Crystal record: Na3Li2CoO4 (Pmn21)

The starting structure is that of Na5MnO4 (Pmn21), with Mn replaced by Co, and the Na on one of its sites replaced by Li.

Method
VASP relaxed the atoms and the lattice in PBE+U, with PBE PAW potentials (Li_sv, O, Na_pv, Co), a 520 eV cutoff, Gaussian smearing of 0.05 eV, U = 3.32 eV on Co d and 3×4×4 k-points along the computed cell's own vectors. r2SCAN was run once at that geometry, with no U, from the same starting spins. The spins are collinear and spin–orbit coupling is left out, so no moment has an orbital part. An atom's moment is the part within a sphere round it, so the atoms' moments needn't add up to the cell's. In a test, such moments on V to Ni lay typically 0.2 to 0.4 μB from measured ordered moments. In a test, a search of spin orders like the one below ended with antiparallel spins for three in four known antiferromagnets, and with parallel ones for seven in eight ferromagnets.

Computing times, on virtual CPUs of a shared server
Method | k-points | Work | Runs | Total CPU time
PBE+U (VASP) | 3×4×4 | 1 cell of 20 atoms, relaxed | 12 | 3.5 h
r2SCAN (VASP) | 3×4×4 | 1 cell of 20 atoms, fixed geometry | 1 | 26 min
A total includes any relaxation, mostly from another method's geometry, and further runs for band edges, spin states, other properties or references, whose cells and meshes can differ.

A machine-learned potential finds that the relaxed structure, once disturbed, distorts and gains about 6 meV per atom or more. The PBE+U formation energy is against the pure elements, each relaxed by the same method but with no U on Co. It includes the fitted corrections of Wang et al. (2021) that the Materials Project uses: −0.687 eV for each O and −1.638 eV for each Co. In a test on known compounds, such values lay typically 0.05 eV per atom from measured enthalpies, and over 0.18 in one case of ten. It doesn't show whether the crystal is stable against other compounds.

Structure
The crystal is orthorhombic (Pmn21). Its 20-atom cell in POSCAR format:
Na3Li2CoO4
1.0
7.5911 0 0
0 5.4488 0
0 0 5.7812
Li O Na Co
4 8 6 2
Direct
0.6881 0.6159 0.7589
0.1881 0.3841 0.2589
0.3119 0.6159 0.7589
0.8119 0.3841 0.2589
0.5 0.8624 0.6391
0 0.1376 0.1391
0.5 0.2144 0.1859
0 0.7856 0.6859
0.7212 0.3217 0.5812
0.7788 0.6783 0.0812
0.2212 0.6783 0.0812
0.2788 0.3217 0.5812
0.5 0.6527 0.2457
0 0.3473 0.7457
0.1906 0.9246 0.4205
0.8094 0.9246 0.4205
0.6906 0.0754 0.9205
0.3094 0.0754 0.9205
0.5 0.1882 0.5007
0 0.8118 0.0007

Spin moments in μB, in the same order of atoms:
PBE+U: 0.00 0.00 0.00 0.00 0.16 −0.16 0.25 −0.25 0.18 −0.18 −0.18 0.18 −0.01 0.01 0.00 0.00 0.00 0.00 2.95 −2.95
r2SCAN: 0.00 0.00 0.00 0.00 0.18 −0.18 0.28 −0.28 0.20 −0.20 −0.20 0.20 −0.01 0.01 0.00 0.00 0.00 0.00 2.90 −2.90

Results
Net spin moment of the 20-atom cell: PBE+U gives 0.00 μB, r2SCAN gives 0.00 μB
Formation energy: PBE+U gives −1.683 eV/atom
Volume: PBE+U gives 11.96 Å³ per atom

In PBE+U the state given has antiparallel spins that cancel, and a gap at the computed k-points. Its spins started with sizes of 4 μB on Co. The crystal was first relaxed from a start with parallel spins, and one other pattern of signs was then tried at that geometry. That lay 4 meV per atom of Co below the first state, so it was relaxed in its turn and is the one given. The first had parallel spins, with a net moment of 8.00 μB for this cell. So small a difference leaves the true order open. The same was done from low starting moments on Co, which ended 33 meV per atom higher, with up to 1.8 μB on Co. The relaxation kept the symmetry of the atoms and their starting spins. Any distortions of under 0.02 Å were then averaged out.